Relaxed structures: GaAl5N6

In GaAl5N6, every Ga atom was replaced by B, Sc or In. Each began in the structure of GaAl5N6, and the atoms and the lattice relaxed within its symmetry.

BAl5N6 (R32), unstable to distortion according to a learned potential, relaxed in PBE (VASP):
{"group": "R32", "cell": {"a": 5.404, "c": 14.008}, "sites": [["Al", "6c", 0, 0, 0.1712], ["Al", "9d", 0, 0.3393, 0], ["B", "3b", 0, 0, 0.5], ["N", "3a", 0, 0, 0], ["N", "6c", 0, 0, 0.3097], ["N", "9e", 0, 0.2802, 0.5]]}

InAl5N6 (R32), unstable to distortion according to a learned potential, relaxed in PBE (VASP):
{"group": "R32", "cell": {"a": 5.851, "c": 13.207}, "sites": [["Al", "6c", 0, 0, 0.1684], ["Al", "9d", 0, 0.3271, 0], ["In", "3b", 0, 0, 0.5], ["N", "3a", 0, 0, 0], ["N", "6c", 0, 0, 0.3283], ["N", "9e", 0, 0.3633, 0.5]]}

ScAl5N6 (R32), held on the lattice of GaAl5N6, relaxed in PBE (VASP):
{"group": "R32", "cell": {"a": 5.743, "c": 12.873}, "sites": [["Al", "6c", 0, 0, 0.1682], ["Al", "9d", 0, 0.3286, 0], ["N", "3a", 0, 0, 0], ["N", "6c", 0, 0, 0.3306], ["N", "9e", 0, 0.3563, 0.5], ["Sc", "3b", 0, 0, 0.5]]}
